Crystal record: VPd5Cu4 (P4/mmm)

The starting structure is a calculated one from the Alexandria database (agm003642927).

Method
Structure relaxed by r2SCAN in our DFT code. Also run on that structure: the hybrid HSE06 (our DFT code). Relaxed separately: PBEsol (our DFT code).

Computing times, on virtual CPUs of a shared AMD EPYC server
Method | k-points | One run
r2SCAN (our DFT code) | 11×11×2 | 1.7 min on 1 CPU
r2SCAN (VASP) | 11×11×2 | not given
PBEsol (our DFT code) | 11×11×2 | 68 s on 1 CPU
r2SCAN (our DFT code, second run) | 11×11×2 | 69 s on 1 CPU
HSE06 (our DFT code) | 10×10×2 | 46 s on 12 CPUs
One run is the wall time to compute the 10-atom cell from scratch, at fixed geometry with those k-points, plus any analysis of its bands, orbitals and charges, which differs between methods.

r2SCAN tends to overstate a metal's moments. HSE06 tends to make a metal's bands too wide and its moments too large, so a GGA is often nearer to measurement. The density of states is a broadened average over interpolated bands, and can be 20% or more from the value at the Fermi level itself. Bulk VPd5Cu4 was computed with parallel spins. At its relaxed geometry under PBEsol, one antiparallel start ends within 15 meV per magnetic atom, so the true order is left open. That test may not hold for r2SCAN, which finds much larger moments.

Structure
The crystal is tetragonal (P4/mmm). Its primitive cell in extended XYZ format, in Å:
10
Lattice="3.0274 0 0 0 3.0274 0 0 0 14.7045" pbc="T T T"
V 0 0 0
Cu 0 0 3.027
Cu 0 0 11.678
Cu 0 0 5.908
Cu 0 0 8.797
Pd 1.514 1.514 7.352
Pd 1.514 1.514 1.534
Pd 1.514 1.514 13.17
Pd 1.514 1.514 4.447
Pd 1.514 1.514 10.258

Properties
Property | r2SCAN | HSE06 | PBEsol
Formation energy (eV/atom) | −0.160 | n/a | −0.130
Spin moment per atom (μB) | 0.19 | 0.27 | 0.14
Volume per atom (Å³) | 13.48 | n/a | 13.19
Density of states at E_F (states/eV per atom) | 0.50 | 0.28 | 0.58
Highest phonon at Γ (cm⁻¹) | n/a | n/a | 251

It has no band gap in r2SCAN, and the states at the Fermi level are mainly V d and Pd d. It has none in HSE06 either. The machine-learned potential MACE-MPA-0 has no result, as it relaxes the crystal to another structure.

Stability
At 0 K, PBEsol finds almost no stiffness against one strain.